Relaxed structures: CaPd2Ge2

In CaPd2Ge2, every Pd atom was replaced by Co or Ni. Each began in the structure of CaPd2Ge2, and the atoms and the lattice relaxed within its symmetry.

CaPd2Ge2 (I4/mmm), relaxed in LDA (GPAW):
{"group": "I4/mmm", "cell": {"a": 4.214, "c": 10.054}, "sites": [["Ca", "2a", 0, 0, 0], ["Ge", "4e", 0, 0, 0.377], ["Pd", "4d", 0, 0.5, 0.25]]}

CaCo2Ge2 (I4/mmm), relaxed in LDA (GPAW):
{"group": "I4/mmm", "cell": {"a": 3.88, "c": 10.113}, "sites": [["Ca", "2a", 0, 0, 0], ["Co", "4d", 0, 0.5, 0.25], ["Ge", "4e", 0, 0, 0.3694]]}

CaNi2Ge2 (I4/mmm), held on the lattice of CaPd2Ge2, relaxed in PBEsol (VASP):
{"group": "I4/mmm", "cell": {"a": 4.254, "c": 10.158}, "sites": [["Ca", "2a", 0, 0, 0], ["Ge", "4e", 0, 0, 0.3582], ["Ni", "4d", 0, 0.5, 0.25]]}

CaNi2Ge2 (I4/mmm), held on the lattice of CaPd2Ge2, relaxed in LDA (GPAW):
{"group": "I4/mmm", "cell": {"a": 4.214, "c": 10.054}, "sites": [["Ca", "2a", 0, 0, 0], ["Ge", "4e", 0, 0, 0.3577], ["Ni", "4d", 0, 0.5, 0.25]]}
